ScSnGeSbSe5 (P3m1)

This crystal was derived from ScGe2SbTe5 (P3m1; itself made from Ge2Sb2Te5 by substitution) by replacing Te by Se, then replacing 50% of the Ge by Sn in an ordered pattern.

Method
The geometry is from rVV10 (our DFT code, 420 eV cutoff) under symmetry constraints. Single-point runs followed with the hybrid HSE06 (VASP) and r2SCAN (GPAW).

Computing times, on virtual CPUs of a shared Intel Xeon (Granite Rapids) server
Method | k-points | One run
rVV10 (our DFT code) | 7×7×2 | 1.7 min on 1 CPU
r2SCAN (GPAW) | 7×7×2 | not given
HSE06 (VASP) | 4×4×1 | not given
One run is the wall time to compute the 9-atom cell from scratch, at fixed geometry with those k-points, plus any analysis of its bands, orbitals and charges, which differs between methods.

The HSE06 k-mesh misses a band edge, which was reached by a step of 0.23 eV along the rVV10 bands. In rVV10, the valence edge lies off the points of symmetry and was only roughly located, which at times puts the hole mass 10% or more off. The geometry comes from the rVV10 functional, which tends to make lattice constants too large, by up to about 3%.

Structure
The crystal is trigonal (P3m1). Its primitive cell in extended XYZ format, in Å:
9
Lattice="4.0739 0 0 -2.0369 3.5281 0 0 0 16.4257" pbc="T T T"
Sc 0 0 5.313
Sn 0 2.352 14.722
Ge 2.037 1.176 1.838
Sb 0 0 10.907
Se 0 0 0.307
Se 2.037 1.176 12.968
Se 0 2.352 3.647
Se 0 2.352 9.375
Se 2.037 1.176 6.625

Sc has 6 Se at 2.69 to 2.88 Å; Sn has 6 Se at 2.93 to 3.09 Å; Ge has 6 Se at 2.81 to 2.97 Å.

Stability
At 0 K, rVV10 finds no imaginary vibration at the zone centre.

Properties
Property | Method and value
Band gap (eV) | rVV10 gives 0.51, HSE06 gives 0.89, r2SCAN gives 0.64
Formation energy (eV/atom) | rVV10 gives −0.677
Volume per atom (Å³) | rVV10 gives 26.23
Bulk modulus (GPa) | rVV10 gives 45
Harmonic-mean electron mass (m_e) | rVV10 gives 0.545, r2SCAN gives 0.613
Harmonic-mean hole mass (m_e) | rVV10 gives 0.47
Shear modulus (GPa) | rVV10 gives 25

In rVV10 the gap is indirect; the valence edge is mainly Se p; the conduction edge is mainly Sn p, Se p and Sb p.